Relaxed structures: Ca2PtSi

In Ca2PtSi, a fraction x of the Ca atoms was replaced by La. Every composition used one cell of 8 atoms with 4 of these sites, and the atoms and the lattice relaxed.

Ca2PtSi (P21/m), relaxed in vdW-DF3-opt1 (Quantum ESPRESSO):
{"group": "P2_1/m", "cell": {"a": 5.452, "b": 4.303, "c": 8.287, "beta": 102.86}, "sites": [["Ca", "2e", 0.2106, 0.75, 0.4264], ["Ca", "2e", 0.2748, 0.25, 0.073], ["Pt", "2e", 0.1754, 0.75, 0.7745], ["Si", "2e", 0.3337, 0.25, 0.7254]]}

Ca2PtSi (P21/m), relaxed in r2SCAN (our DFT code):
{"group": "P2_1/m", "cell": {"a": 5.462, "b": 4.351, "c": 8.414, "beta": 101.57}, "sites": [["Ca", "2e", 0.2113, 0.75, 0.4268], ["Ca", "2e", 0.2745, 0.25, 0.074], ["Pt", "2e", 0.1802, 0.75, 0.7724], ["Si", "2e", 0.326, 0.25, 0.728]]}

Ca2PtSi (P21/m), relaxed in HSE06 (our DFT code):
{"group": "P2_1/m", "cell": {"a": 5.524, "b": 4.298, "c": 8.506, "beta": 101.83}, "sites": [["Ca", "2e", 0.2122, 0.75, 0.4255], ["Ca", "2e", 0.2759, 0.25, 0.0719], ["Pt", "2e", 0.1775, 0.75, 0.7731], ["Si", "2e", 0.3272, 0.25, 0.7265]]}

Ca3LaPt2Si2 (Pm), relaxed in r2SCAN (our DFT code):
{"group": "Pm", "cell": {"a": 5.619, "b": 4.355, "c": 8.363, "beta": 104.58}, "sites": [["Ca", "1a", 0.2787, 0, 0.0644], ["Ca", "1a", 0.7896, 0, 0.5809], ["Ca", "1b", 0.7289, 0.5, 0.9341], ["La", "1b", 0.209, 0.5, 0.4203], ["Pt", "1a", 0.8212, 0, 0.2302], ["Pt", "1b", 0.1812, 0.5, 0.7739], ["Si", "1a", 0.3332, 0, 0.7201], ["Si", "1b", 0.6582, 0.5, 0.2761]]}

CaLaPtSi (Pm), relaxed in vdW-DF3-opt1 (Quantum ESPRESSO):
{"group": "Pm", "cell": {"a": 5.625, "b": 4.311, "c": 8.306, "beta": 104.86}, "sites": [["Ca", "1b", 0.2131, 0.5, 0.4265], ["Ca", "1b", 0.7122, 0.5, 0.9293], ["La", "1a", 0.2664, 0, 0.0686], ["La", "1a", 0.7939, 0, 0.5802], ["Pt", "1a", 0.8365, 0, 0.2187], ["Pt", "1b", 0.1678, 0.5, 0.7793], ["Si", "1a", 0.3462, 0, 0.7174], ["Si", "1b", 0.6638, 0.5, 0.2799]]}

CaLaPtSi (Pm), relaxed in r2SCAN (our DFT code):
{"group": "Pm", "cell": {"a": 5.622, "b": 4.358, "c": 8.419, "beta": 103.5}, "sites": [["Ca", "1b", 0.215, 0.5, 0.4277], ["Ca", "1b", 0.7116, 0.5, 0.9282], ["La", "1a", 0.2641, 0, 0.0692], ["La", "1a", 0.793, 0, 0.5794], ["Pt", "1a", 0.8327, 0, 0.2199], ["Pt", "1b", 0.1724, 0.5, 0.7777], ["Si", "1a", 0.339, 0, 0.7203], ["Si", "1b", 0.6722, 0.5, 0.2776]]}

CaLaPtSi (Pm), relaxed in HSE06 (our DFT code):
{"group": "Pm", "cell": {"a": 5.615, "b": 4.376, "c": 8.421, "beta": 103.39}, "sites": [["Ca", "1b", 0.2165, 0.5, 0.428], ["Ca", "1b", 0.7122, 0.5, 0.9279], ["La", "1a", 0.265, 0, 0.0688], ["La", "1a", 0.7916, 0, 0.579], ["Pt", "1a", 0.8314, 0, 0.2208], ["Pt", "1b", 0.1738, 0.5, 0.777], ["Si", "1a", 0.3351, 0, 0.721], ["Si", "1b", 0.6745, 0.5, 0.2774]]}

La2PtSi (P21/m), relaxed in vdW-DF3-opt1 (Quantum ESPRESSO):
{"group": "P2_1/m", "cell": {"a": 5.79, "b": 4.317, "c": 8.325, "beta": 105.24}, "sites": [["La", "2e", 0.2072, 0.75, 0.4203], ["La", "2e", 0.2791, 0.25, 0.0717], ["Pt", "2e", 0.1626, 0.75, 0.7861], ["Si", "2e", 0.348, 0.25, 0.7128]]}

La2PtSi (P21/m), relaxed in r2SCAN (our DFT code):
{"group": "P2_1/m", "cell": {"a": 5.965, "b": 4.369, "c": 8.49, "beta": 109.35}, "sites": [["La", "2e", 0.1959, 0.75, 0.4162], ["La", "2e", 0.2844, 0.25, 0.0607], ["Pt", "2e", 0.1543, 0.75, 0.7851], ["Si", "2e", 0.3586, 0.25, 0.7103]]}
